ScBiSe (I4/mmm)

ScBiSe was modelled from ScAsSe (I4/mmm) by replacing As by Bi.

PBEsol: plane-wave DFT (our DFT code), gave the structure
HSE06: hybrid DFT (our DFT code), relaxed for itself
PET-OMat-S: machine-learned potential, relaxed for itself
r2SCAN: meta-GGA DFT (our DFT code), relaxed for itself

Computing times, on virtual CPUs of a shared AMD EPYC server
Method | k-points | One run
PBEsol (our DFT code) | 9×9×9 | 31 s on 1 CPU
r2SCAN (our DFT code) | 9×9×9 | 26 s on 1 CPU
HSE12s (our DFT code) | 9×9×9 | 74 s on 12 CPUs
HSE06 (our DFT code) | 9×9×9 | 44 s on 12 CPUs
HSE06 (VASP) | 8×8×8 | not given
PET-OMat-S | n/a | under 1 s on 1 CPU
One run is the wall time to compute the 6-atom cell from scratch, at fixed geometry with those k-points, plus any analysis of its bands, orbitals and charges, which differs between methods. HSE06 (VASP) takes its exact exchange from every second k-point along each axis.

A machine-learned potential finds that this structure, once disturbed, distorts and gains at least 131 meV per atom. HSE06 tends to make a metal's bands too wide and its moments too large, so a GGA is often nearer to measurement. The density of states is a broadened average over interpolated bands, and can be 20% or more from the value at the Fermi level itself. A review of the runs doubts the density of states, as the k-mesh, or the interpolation on it, may be too coarse.

Property | Method and value
Formation energy (eV/atom) | PBEsol gives −0.905, HSE06 gives −1.001, PET-OMat-S gives −0.846, r2SCAN gives −1.004
Volume per atom (Å³) | PBEsol gives 24.26, HSE06 gives 24.75, PET-OMat-S gives 25.57, r2SCAN gives 25.06
Bulk modulus (GPa) | PBEsol gives 68
Density of states at E_F (states/eV per atom) | PBEsol gives 0.12, HSE06 gives 0.05, r2SCAN gives 0.09
Shear modulus (GPa) | PBEsol gives 27
Debye temperature from elasticity (K) | PBEsol gives 217
Highest phonon at Γ (cm⁻¹) | PBEsol gives 221, HSE06 gives 226, PET-OMat-S gives 213, r2SCAN gives 218

It has no band gap in PBEsol, and the states at the Fermi level are mainly Bi p and Sc d. It has none in HSE12s or HSE06 either.

At 0 K, PBEsol finds it unstable, with imaginary vibration at the zone centre (down to 33i cm⁻¹).

The crystal is tetragonal (I4/mmm). Its primitive cell in extended XYZ format, in Å:
6
Lattice="0 -4.1434 0 -4.1434 0 0 2.0717 -2.0717 -8.4772" pbc="T T T"
Sc -2.072 -2.072 -5.834
Sc 0 -4.143 -2.644
Bi 0 -2.072 0
Bi -2.072 0 0
Se -2.072 -2.072 -3.181
Se 0 -4.143 -5.296